Relaxed structures: MgZn2O3

In MgZn2O3, every Zn atom was replaced by Cu or Cd. Each began in the structure of MgZn2O3, and the atoms and the lattice relaxed within its symmetry.

MgCu2O3 (P3m1), relaxed in PBEsol (VASP):
{"group": "P3m1", "cell": {"a": 3.185, "c": 15.543}, "sites": [["Cu", "1a", 0, 0, 0.167], ["Cu", "1a", 0, 0, 0.8346], ["Cu", "1c", "2/3", "1/3", 0.0015], ["Cu", "1c", "2/3", "1/3", 0.6671], ["Mg", "1a", 0, 0, 0.4999], ["Mg", "1c", "2/3", "1/3", 0.3313], ["O", "1a", 0, 0, 0.2939], ["O", "1a", 0, 0, 0.6286], ["O", "1a", 0, 0, 0.9589], ["O", "1c", "2/3", "1/3", 0.1249], ["O", "1c", "2/3", "1/3", 0.459], ["O", "1c", "2/3", "1/3", 0.794]]}

MgCd2O3 (P3m1), relaxed in PBEsol (VASP):
{"group": "P3m1", "cell": {"a": 3.485, "c": 16.928}, "sites": [["Cd", "1a", 0, 0, 0.1846], ["Cd", "1a", 0, 0, 0.8293], ["Cd", "1c", "2/3", "1/3", 0.0067], ["Cd", "1c", "2/3", "1/3", 0.6518], ["Mg", "1a", 0, 0, 0.4885], ["Mg", "1c", "2/3", "1/3", 0.3434], ["O", "1a", 0, 0, 0.3157], ["O", "1a", 0, 0, 0.6044], ["O", "1a", 0, 0, 0.9591], ["O", "1c", "2/3", "1/3", 0.1367], ["O", "1c", "2/3", "1/3", 0.4587], ["O", "1c", "2/3", "1/3", 0.7816]]}
